Relaxed structures: ScInN2

Hydrostatic pressure was applied to ScInN2. The atoms and the lattice relaxed at each pressure.

ScInN2 (P4/mmm), at 3 GPa, relaxed in PBEsol (VASP):
{"group": "P4/mmm", "cell": {"a": 3.205, "c": 4.582}, "sites": [["In", "1a", 0, 0, 0], ["N", "1b", 0, 0, 0.5], ["N", "1c", 0.5, 0.5, 0], ["Sc", "1d", 0.5, 0.5, 0.5]]}

ScInN2 (P4/mmm), at 3 GPa, relaxed in LDA (GPAW):
{"group": "P4/mmm", "cell": {"a": 3.171, "c": 4.532}, "sites": [["In", "1a", 0, 0, 0], ["N", "1b", 0, 0, 0.5], ["N", "1c", 0.5, 0.5, 0], ["Sc", "1d", 0.5, 0.5, 0.5]]}

ScInN2 (P4/mmm), at 6 GPa, relaxed in PBEsol (VASP):
{"group": "P4/mmm", "cell": {"a": 3.19, "c": 4.559}, "sites": [["In", "1a", 0, 0, 0], ["N", "1b", 0, 0, 0.5], ["N", "1c", 0.5, 0.5, 0], ["Sc", "1d", 0.5, 0.5, 0.5]]}

ScInN2 (P4/mmm), at 6 GPa, relaxed in LDA (GPAW):
{"group": "P4/mmm", "cell": {"a": 3.157, "c": 4.511}, "sites": [["In", "1a", 0, 0, 0], ["N", "1b", 0, 0, 0.5], ["N", "1c", 0.5, 0.5, 0], ["Sc", "1d", 0.5, 0.5, 0.5]]}

ScInN2 (P4/mmm), at 12 GPa, relaxed in PBEsol (VASP):
{"group": "P4/mmm", "cell": {"a": 3.164, "c": 4.517}, "sites": [["In", "1a", 0, 0, 0], ["N", "1b", 0, 0, 0.5], ["N", "1c", 0.5, 0.5, 0], ["Sc", "1d", 0.5, 0.5, 0.5]]}

ScInN2 (P4/mmm), at 12 GPa, relaxed in LDA (GPAW):
{"group": "P4/mmm", "cell": {"a": 3.133, "c": 4.472}, "sites": [["In", "1a", 0, 0, 0], ["N", "1b", 0, 0, 0.5], ["N", "1c", 0.5, 0.5, 0], ["Sc", "1d", 0.5, 0.5, 0.5]]}
